Relaxed structures: PdAu4In2

In PdAu4In2, one In atom in 8 was replaced by Ag or Cd. All runs used one cell of 28 atoms, in which the atoms and the lattice relaxed.

PdAu4In2 (Cmmm), relaxed in HSE06:
{"group": "Cmmm", "cell": {"a": 7.671, "b": 8.761, "c": 4.045}, "sites": [["Au", "4e", 0.25, 0.25, 0], ["Au", "4j", 0, 0.2507, 0.5], ["In", "4h", 0.2358, 0.5, 0.5], ["Pd", "2a", 0, 0, 0]]}

PdAu4In2 (Cmmm), relaxed in HSE12s:
{"group": "Cmmm", "cell": {"a": 7.687, "b": 8.749, "c": 4.045}, "sites": [["Au", "4e", 0.25, 0.25, 0], ["Au", "4j", 0, 0.252, 0.5], ["In", "4h", 0.2377, 0.5, 0.5], ["Pd", "2a", 0, 0, 0]]}

Ag substituting for In in PdAu4In2 (Cmmm), 1 in 8, relaxed in r2SCAN:
{"group": "Fmm2", "cell": {"a": 8.04, "b": 17.254, "c": 15.501}, "sites": [["Ag", "4a", 0, 0, 0.6175], ["Au", "8c", 0, 0.1217, 0.7479], ["Au", "8c", 0, 0.1236, 0.0004], ["Au", "8c", 0, 0.1253, 0.4997], ["Au", "8c", 0, 0.1284, 0.2496], ["Au", "16e", 0.2485, 0.1233, 0.6246], ["Au", "16e", 0.2491, 0.1261, 0.8746], ["In", "4a", 0, 0, 0.1186], ["In", "4a", 0, 0, 0.3856], ["In", "4a", 0, 0, 0.8811], ["In", "8c", 0, 0.2487, 0.8671], ["In", "8c", 0, 0.2493, 0.6316], ["Pd", "8b", 0.25, 0.25, 0.0005], ["Pd", "8d", 0.2409, 0, 0.2534]]}

Ag substituting for In in PdAu4In2 (Cmmm), 1 in 8, relaxed in PBEsol:
{"group": "Fmm2", "cell": {"a": 7.969, "b": 17.206, "c": 15.287}, "sites": [["Ag", "4a", 0, 0, 0.8845], ["Au", "8c", 0, 0.1202, 0.7521], ["Au", "8c", 0, 0.1255, 0.2503], ["Au", "8c", 0, 0.126, 0.4997], ["Au", "8c", 0, 0.127, 0.0002], ["Au", "16e", 0.2486, 0.1229, 0.8754], ["Au", "16e", 0.2492, 0.126, 0.6254], ["In", "4a", 0, 0, 0.1126], ["In", "4a", 0, 0, 0.3833], ["In", "4a", 0, 0, 0.617], ["In", "8c", 0, 0.249, 0.6347], ["In", "8c", 0, 0.2496, 0.8664], ["Pd", "8b", 0.25, 0.25, 0.4993], ["Pd", "8d", 0.2433, 0, 0.2471]]}

Ag substituting for In in PdAu4In2 (Cmmm), 1 in 8, relaxed in HSE06:
{"group": "Fmm2", "cell": {"a": 8.037, "b": 17.397, "c": 15.453}, "sites": [["Ag", "4a", 0, 0, 0.8842], ["Au", "8c", 0, 0.1207, 0.752], ["Au", "8c", 0, 0.1246, 0.4994], ["Au", "8c", 0, 0.1266, 0.0005], ["Au", "8c", 0, 0.1273, 0.2502], ["Au", "16e", 0.2487, 0.1237, 0.8752], ["Au", "16e", 0.2489, 0.1258, 0.6253], ["In", "4a", 0, 0, 0.1143], ["In", "4a", 0, 0, 0.3815], ["In", "4a", 0, 0, 0.6185], ["In", "8c", 0, 0.2488, 0.6332], ["In", "8c", 0, 0.2493, 0.868], ["Pd", "8b", 0.25, 0.25, 0.4999], ["Pd", "8d", 0.2414, 0, 0.2468]]}

Ag substituting for In in PdAu4In2 (Cmmm), 1 in 8, relaxed in HSE12s:
{"group": "Fmm2", "cell": {"a": 8.047, "b": 17.323, "c": 15.528}, "sites": [["Ag", "4a", 0, 0, 0.617], ["Au", "8c", 0, 0.1216, 0.7481], ["Au", "8c", 0, 0.1236, 0.0006], ["Au", "8c", 0, 0.1259, 0.4995], ["Au", "8c", 0, 0.1281, 0.2498], ["Au", "16e", 0.2488, 0.124, 0.6248], ["Au", "16e", 0.2489, 0.1258, 0.8747], ["In", "4a", 0, 0, 0.1198], ["In", "4a", 0, 0, 0.3844], ["In", "4a", 0, 0, 0.8801], ["In", "8c", 0, 0.2488, 0.868], ["In", "8c", 0, 0.2492, 0.6308], ["Pd", "8b", 0.25, 0.25, 0], ["Pd", "8d", 0.2409, 0, 0.2533]]}

Cd substituting for In in PdAu4In2 (Cmmm), 1 in 8, relaxed in r2SCAN:
{"group": "Fmm2", "cell": {"a": 8.03, "b": 17.328, "c": 15.515}, "sites": [["Au", "8c", 0, 0.1233, 0.7488], ["Au", "8c", 0, 0.1234, 0.0003], ["Au", "8c", 0, 0.125, 0.4996], ["Au", "8c", 0, 0.1278, 0.2499], ["Au", "16e", 0.2493, 0.1243, 0.6249], ["Au", "16e", 0.2494, 0.1257, 0.8747], ["Cd", "4a", 0, 0, 0.6173], ["In", "4a", 0, 0, 0.1184], ["In", "4a", 0, 0, 0.3846], ["In", "4a", 0, 0, 0.8812], ["In", "8c", 0, 0.249, 0.8674], ["In", "8c", 0, 0.2495, 0.6318], ["Pd", "8b", 0.25, 0.25, 0.0002], ["Pd", "8d", 0.243, 0, 0.2522]]}

Cd substituting for In in PdAu4In2 (Cmmm), 1 in 8, relaxed in PBEsol:
{"group": "Fmm2", "cell": {"a": 7.968, "b": 17.272, "c": 15.303}, "sites": [["Au", "8c", 0, 0.1216, 0.7511], ["Au", "8c", 0, 0.1252, 0.2501], ["Au", "8c", 0, 0.1257, 0.4998], ["Au", "8c", 0, 0.127, 0.0003], ["Au", "16e", 0.2493, 0.1241, 0.8751], ["Au", "16e", 0.2494, 0.1256, 0.6253], ["Cd", "4a", 0, 0, 0.8847], ["In", "4a", 0, 0, 0.1139], ["In", "4a", 0, 0, 0.3833], ["In", "4a", 0, 0, 0.6169], ["In", "8c", 0, 0.2492, 0.6343], ["In", "8c", 0, 0.2497, 0.8663], ["Pd", "8b", 0.25, 0.25, 0.4997], ["Pd", "8d", 0.2448, 0, 0.2481]]}

Cd substituting for In in PdAu4In2 (Cmmm), 1 in 8, relaxed in HSE06:
{"group": "Fmm2", "cell": {"a": 8.052, "b": 17.439, "c": 15.45}, "sites": [["Au", "8c", 0, 0.1225, 0.7489], ["Au", "8c", 0, 0.1245, 0.0003], ["Au", "8c", 0, 0.1263, 0.4996], ["Au", "8c", 0, 0.1263, 0.25], ["Au", "16e", 0.2493, 0.1255, 0.8748], ["Au", "16e", 0.2493, 0.1247, 0.625], ["Cd", "4a", 0, 0, 0.6164], ["In", "4a", 0, 0, 0.1183], ["In", "4a", 0, 0, 0.3847], ["In", "4a", 0, 0, 0.8816], ["In", "8c", 0, 0.2491, 0.8671], ["In", "8c", 0, 0.2497, 0.6321], ["Pd", "8b", 0.25, 0.25, 0.5], ["Pd", "8d", 0.244, 0, 0.252]]}

Cd substituting for In in PdAu4In2 (Cmmm), 1 in 8, relaxed in HSE12s:
{"group": "Fmm2", "cell": {"a": 8.057, "b": 17.405, "c": 15.488}, "sites": [["Au", "8c", 0, 0.1233, 0.7511], ["Au", "8c", 0, 0.1238, 0.4997], ["Au", "8c", 0, 0.1257, 0.0004], ["Au", "8c", 0, 0.127, 0.25], ["Au", "16e", 0.2493, 0.1255, 0.6252], ["Au", "16e", 0.2494, 0.1248, 0.875], ["Cd", "4a", 0, 0, 0.8825], ["In", "4a", 0, 0, 0.1163], ["In", "4a", 0, 0, 0.3806], ["In", "4a", 0, 0, 0.6195], ["In", "8c", 0, 0.2492, 0.6319], ["In", "8c", 0, 0.2496, 0.869], ["Pd", "8b", 0.25, 0.25, 0.0001], ["Pd", "8d", 0.2439, 0, 0.248]]}
